Computed properties of MgGeN2 (P21/c)

MgGeN2 was derived from ZnGeN2 (P21/c) by replacing Zn by Mg.

How was it computed?
The geometry is from PBE (GPAW, 850 eV cutoff) under symmetry constraints. Values from the machine-learned potential SevenNet-0 follow a separate relaxation.

Computing times, on virtual CPUs of a shared server
Method | k-points | One run
PBE (GPAW) | 5×4×5 | 3.5 min on 6 CPUs
SevenNet-0 | n/a | under 1 s on 1 CPU
One run is the wall time to compute the 16-atom cell from scratch, at fixed geometry with those k-points, plus any analysis of its bands, orbitals and charges, which differs between methods.

Where are the atoms?
data_MgGeN2
_symmetry_space_group_name_H-M 'P21/c'
_symmetry_Int_Tables_number 14
_cell_length_a 5.591
_cell_length_b 6.56
_cell_length_c 5.581
_cell_angle_alpha 90
_cell_angle_beta 91.96
_cell_angle_gamma 90
loop_
_atom_site_label
_atom_site_fract_x
_atom_site_fract_y
_atom_site_fract_z
N1 0.1797 0.3794 0.4286
N2 0.7046 0.3512 0.1022
Mg1 0.3213 0.3712 0.0962
Ge1 0.1638 0.8628 0.0815

Mg has 4 N at 2.04 to 2.15 Å; Ge has 4 N at 1.89 to 1.92 Å.

What does the calculation predict?
Property | PBE | SevenNet-0
Band gap (eV) | 2.29 | n/a
Formation energy (eV/atom) | −0.489 | −0.561
Volume per atom (Å³) | 12.79 | 12.64
Bulk modulus (GPa) | n/a | 129
Harmonic-mean electron mass (m_e) | 0.244 | n/a

In PBE the gap is direct; the valence edge is mainly N p; the conduction edge is mainly N s and Ge s. Local-orbital PBE in the program CP2K has no result, as its relaxation didn't settle in 14 steps.

What has been measured?
A sample of this composition has been made, with a cell that fits Pna21 (quoted by Råsander et al., 2017).

What is known of its stability?
At 0 K, SevenNet-0 finds no imaginary vibration at the zone centre.